Relaxed structures: Na3Sr3Sb2Bi

The outermost plane of Sr on both faces of a (10-10) film of Na3Sr3Sb2Bi was replaced by Ca, Ba or Eu. The film has 18 atoms in its cell. They relaxed, at the in-plane lattice that an earlier step gave it.

A (10-10) film of Na3Sr3Sb2Bi, about 14 Å thick (on the ordered crystal's own axes), relaxed in PBEsol:
18
Lattice="4.8526 0 0 0 8.2088 0 0 0 26.1143" pbc="T T F"
Sr 2.426 6.215 6.687
Sb 0 8.098 7.258
Na 0 2.894 7.636
Bi 2.426 4.107 9.358
Sr 2.426 0.652 9.515
Na 0 6.081 9.573
Na 0 3.079 11.173
Sb 0 8.205 11.938
Sr 2.426 5.818 12.479
Sr 2.426 1.713 13.636
Sb 0 4.101 14.176
Na 0 7.184 14.941
Na 0 1.976 16.541
Sr 2.426 4.757 16.599
Bi 2.426 0.002 16.756
Na 0 6.998 18.478
Sb 0 3.993 18.857
Sr 2.426 2.111 19.427

A (10-10) film of Na3Sr3Sb2Bi, about 14 Å thick (on the ordered crystal's own axes), with Ca for the outermost Sr, relaxed in PBEsol:
18
Lattice="4.8526 0 0 0 8.2088 0 0 0 25.7414" pbc="T T F"
Ca 2.426 6.292 6.721
Sb 0 8.033 7.09
Na 0 2.884 7.37
Bi 2.426 4.105 9.137
Sr 2.426 0.665 9.34
Na 0 6.065 9.412
Na 0 3.078 10.965
Sb 0 0.001 11.767
Sr 2.426 5.817 12.284
Sr 2.426 1.712 13.457
Sb 0 4.105 13.974
Na 0 7.183 14.776
Na 0 1.96 16.33
Sr 2.426 4.77 16.401
Bi 2.426 0.001 16.605
Na 0 6.988 18.371
Sb 0 3.929 18.651
Ca 2.426 2.187 19.02

A (10-10) film of Na3Sr3Sb2Bi, about 14 Å thick (on the ordered crystal's own axes), with Ba for the outermost Sr, relaxed in PBEsol:
18
Lattice="4.8526 0 0 0 8.2088 0 0 0 25.7414" pbc="T T F"
Ba 2.426 6.132 6.283
Sb 0 8.127 7.057
Na 0 2.898 7.52
Bi 2.426 4.122 9.2
Sr 2.426 0.648 9.323
Na 0 6.092 9.368
Na 0 3.092 11.008
Sb 0 0.002 11.733
Sr 2.426 5.826 12.299
Sr 2.426 1.722 13.442
Sb 0 4.106 14.009
Na 0 7.196 14.734
Na 0 1.987 16.374
Sr 2.426 4.752 16.419
Bi 2.426 0.017 16.542
Na 0 7.003 18.221
Sb 0 4.023 18.684
Ba 2.426 2.028 19.459

A (10-10) film of Na3Sr3Sb2Bi, about 14 Å thick (on the ordered crystal's own axes), with Eu for the outermost Sr, spin-polarized, relaxed in PBEsol:
18
Lattice="4.8526 0 0 0 8.2088 0 0 0 25.7414" pbc="T T F"
Eu 2.426 6.209 6.578
Sb 0 8.059 7.082
Na 0 2.901 7.386
Bi 2.426 4.117 9.15
Sr 2.426 0.661 9.335
Na 0 6.077 9.406
Na 0 3.085 10.974
Sb 0 0.006 11.758
Sr 2.426 5.825 12.291
Sr 2.426 1.72 13.45
Sb 0 4.11 13.983
Na 0 7.189 14.767
Na 0 1.972 16.335
Sr 2.426 4.765 16.407
Bi 2.426 0.013 16.591
Na 0 7.005 18.356
Sb 0 3.955 18.66
Eu 2.426 2.105 19.164
